Relaxed structures: AgCu4AuSn2

One point defect at a time was put into AgCu4AuSn2: Sn-on-Cu antisite (site 1 of 2); Cu-on-Au antisite. The perfect cell has 32 atoms. Its lattice was held, and the atoms relaxed.

AgCu4AuSn2 (Amm2), relaxed in r2SCAN:
{"group": "Amm2", "cell": {"a": 4.397, "b": 5.836, "c": 9.802}, "sites": [["Ag", "2b", 0.5, 0, 0.1567], ["Au", "2a", 0, 0, 0.8439], ["Cu", "4d", 0, 0.2408, 0.0789], ["Cu", "4e", 0.5, 0.2453, 0.9214], ["Sn", "2a", 0, 0, 0.3411], ["Sn", "2b", 0.5, 0, 0.6578]]}

AgCu4AuSn2 (Amm2), relaxed in PBEsol:
{"group": "Amm2", "cell": {"a": 4.396, "b": 5.8, "c": 9.654}, "sites": [["Ag", "2b", 0.5, 0, 0.1605], ["Au", "2a", 0, 0, 0.84], ["Cu", "4d", 0, 0.2356, 0.0799], ["Cu", "4e", 0.5, 0.239, 0.9207], ["Sn", "2a", 0, 0, 0.3431], ["Sn", "2b", 0.5, 0, 0.6553]]}

A neutral Sn-on-Cu antisite (site 1 of 2) in AgCu4AuSn2 (Amm2), 32-atom cell, relaxed in r2SCAN:
32
Lattice="-4.3966 5.8363 0 4.3966 5.8363 0 0 0 -9.8016" pbc="T T T"
Cu 0.029 1.439 -9.001
Cu -0.036 4.435 -9.035
Cu -0.029 7.275 -9.001
Cu 0.036 10.272 -9.035
Ag 2.198 5.854 -8.551
Sn 2.198 2.983 -8.389
Sn 2.198 8.751 -8.301
Ag -2.198 5.838 -8.238
Au -0.121 2.945 -6.458
Sn 0.209 5.755 -6.547
Sn 4.187 5.755 -6.547
Au 0.121 8.781 -6.458
Cu 2.198 4.227 -5.579
Cu -2.198 4.434 -5.593
Sn -2.198 7.338 -5.647
Cu 2.198 7.351 -5.612
Cu -0.05 1.484 -4.072
Cu 0.009 4.322 -4.135
Cu 0.05 7.32 -4.072
Cu -0.009 10.159 -4.135
Sn 2.198 5.81 -3.366
Ag 2.198 8.749 -3.355
Sn -2.198 5.724 -3.155
Ag -2.198 8.73 -3.217
Sn -0.021 2.94 -1.537
Au 0.059 5.871 -1.494
Au 4.338 5.871 -1.494
Sn 0.021 8.776 -1.537
Cu 2.198 4.362 -0.901
Cu 2.198 7.384 -0.861
Cu -2.198 7.22 -0.773
Cu -2.198 4.443 -0.727

A neutral Sn-on-Cu antisite (site 1 of 2) in AgCu4AuSn2 (Amm2), 32-atom cell, relaxed in PBEsol:
32
Lattice="-4.3964 5.7997 0 4.3964 5.7997 0 0 0 -9.6545" pbc="T T T"
Cu 0.038 1.391 -8.857
Cu -0.035 4.453 -8.896
Cu -0.038 7.19 -8.857
Cu 0.035 10.252 -8.896
Ag 2.198 5.829 -8.36
Sn 2.198 2.973 -8.288
Sn 2.198 8.694 -8.19
Ag -2.198 5.788 -8.061
Au -0.086 2.932 -6.41
Sn 0.222 5.732 -6.408
Sn 4.174 5.732 -6.408
Au 0.086 8.731 -6.41
Sn -2.198 7.281 -5.569
Cu 2.198 4.167 -5.516
Cu -2.198 4.345 -5.528
Cu 2.198 7.392 -5.55
Cu 0.011 4.253 -4.06
Cu -0.011 10.052 -4.06
Cu -0.053 1.51 -4.011
Cu 0.053 7.31 -4.011
Sn 2.198 5.776 -3.356
Ag 2.198 8.689 -3.256
Sn -2.198 5.673 -3.134
Ag -2.198 8.669 -3.145
Sn -0.014 2.922 -1.491
Au 0.051 5.837 -1.522
Au 4.346 5.837 -1.522
Sn 0.014 8.722 -1.491
Cu 2.198 4.403 -0.887
Cu 2.198 7.293 -0.852
Cu -2.198 7.13 -0.752
Cu -2.198 4.432 -0.715

A neutral Cu-on-Au antisite in AgCu4AuSn2 (Amm2), 32-atom cell, relaxed in r2SCAN:
{"group": "Cmm2", "cell": {"a": 8.793, "b": 11.673, "c": 9.802}, "sites": [["Ag", "4c", 0.25, 0.25, 0.3444], ["Ag", "4d", 0.2487, 0.5, 0.8425], ["Au", "2b", 0, 0.5, 0.1581], ["Au", "4e", 0, 0.2501, 0.6499], ["Cu", "2a", 0, 0, 0.1581], ["Cu", "4e", 0, 0.113, 0.9311], ["Cu", "4e", 0, 0.1274, 0.4175], ["Cu", "4e", 0, 0.3775, 0.4177], ["Cu", "4e", 0, 0.379, 0.9236], ["Cu", "8f", 0.2451, 0.116, 0.0813], ["Cu", "8f", 0.2499, 0.3752, 0.5774], ["Sn", "2a", 0, 0, 0.6619], ["Sn", "2b", 0, 0.5, 0.6601], ["Sn", "4c", 0.25, 0.25, 0.8438], ["Sn", "4d", 0.2429, 0, 0.3358], ["Sn", "4e", 0, 0.2461, 0.1571]]}

A neutral Cu-on-Au antisite in AgCu4AuSn2 (Amm2), 32-atom cell, relaxed in PBEsol:
{"group": "Cmm2", "cell": {"a": 8.793, "b": 11.599, "c": 9.654}, "sites": [["Ag", "4c", 0.25, 0.25, 0.3402], ["Ag", "4d", 0.2493, 0.5, 0.8395], ["Au", "2b", 0, 0.5, 0.1613], ["Au", "4e", 0, 0.2504, 0.6565], ["Cu", "2a", 0, 0, 0.1582], ["Cu", "4e", 0, 0.1128, 0.9283], ["Cu", "4e", 0, 0.132, 0.4182], ["Cu", "4e", 0, 0.3741, 0.4172], ["Cu", "4e", 0, 0.3817, 0.922], ["Cu", "8f", 0.2451, 0.1147, 0.0817], ["Cu", "8f", 0.2499, 0.3715, 0.5781], ["Sn", "2a", 0, 0, 0.6593], ["Sn", "2b", 0, 0.5, 0.6578], ["Sn", "4c", 0.25, 0.25, 0.846], ["Sn", "4d", 0.2415, 0, 0.3383], ["Sn", "4e", 0, 0.2465, 0.156]]}
